Computed properties of CrMn2Al (P4/mmm)

The starting structure is a calculated one from the Open Quantum Materials Database.

r2SCAN: meta-GGA DFT (our DFT code), gave the structure
PBEsol: plane-wave DFT (our DFT code), relaxed for itself
MACE-MPA-0: machine-learned potential, relaxed for itself

Computing times, on virtual CPUs of a shared AMD EPYC server
Method | k-points | One run
r2SCAN (our DFT code) | 13×13×7 | 72 s on 1 CPU
r2SCAN (GPAW) | 13×13×7 | not given
PBEsol (our DFT code) | 13×13×7 | 36 s on 1 CPU
r2SCAN+rVV10 (our DFT code) | 13×13×7 | 39 s on 1 CPU
MACE-MPA-0 | n/a | under 1 s on 1 CPU
PBEsol+DMFT (w2dynamics) | 12×12×6 | not given
One run is the wall time to compute the 4-atom cell from scratch, at fixed geometry with those k-points, plus any analysis of its bands, orbitals and charges, which differs between methods. DMFT's k-points and times are for primitive cells, which can have fewer atoms, and one run covers its bands and all the iterations of its loop.

r2SCAN tends to overstate a metal's moments. The formation energy's elemental references include antiferromagnetic fcc Mn. The density of states is a broadened average over interpolated bands, and can be 20% or more from the value at the Fermi level itself. Bulk CrMn2Al was computed with parallel spins. At its relaxed geometry under PBEsol, the lower of two antiparallel starts ends within 15 meV per magnetic atom, so the true order is left open. That test may not hold for r2SCAN, which finds much larger moments. A review of the runs doubts the density of states and formation energy from LDA (CP2K), as the run may have ended in a false, metastable or unconverged electronic or spin state.

The crystal is tetragonal (P4/mmm). Its primitive cell in extended XYZ format, in Å:
4
Lattice="3.1067 0 0 0 3.1067 0 0 0 5.9481" pbc="T T T"
Al 1.553 1.553 2.974
Cr 1.553 1.553 0
Mn 0 0 1.446
Mn 0 0 4.503

Property | Method and value
Formation energy (eV/atom) | PBEsol gives −0.176, MACE-MPA-0 gives −0.221
Bulk modulus (GPa) | PBEsol gives 221, MACE-MPA-0 gives 135
Density of states within 0.4 eV of E_F (states/eV per atom) | PBEsol gives 0.90
Shear modulus (GPa) | PBEsol gives 116, MACE-MPA-0 gives 99

Local-orbital LDA in the program CP2K disagrees on the density of states within 0.4 eV of E_F, giving 1.59 states/eV per atom. The hybrid HSE06 in our DFT code has no result, as its electronic state failed the program's own checks. The hybrid HSEsol in our DFT code has no result, as its electronic state failed the program's own checks.

At 0 K, PBEsol finds no imaginary vibration at the zone centre.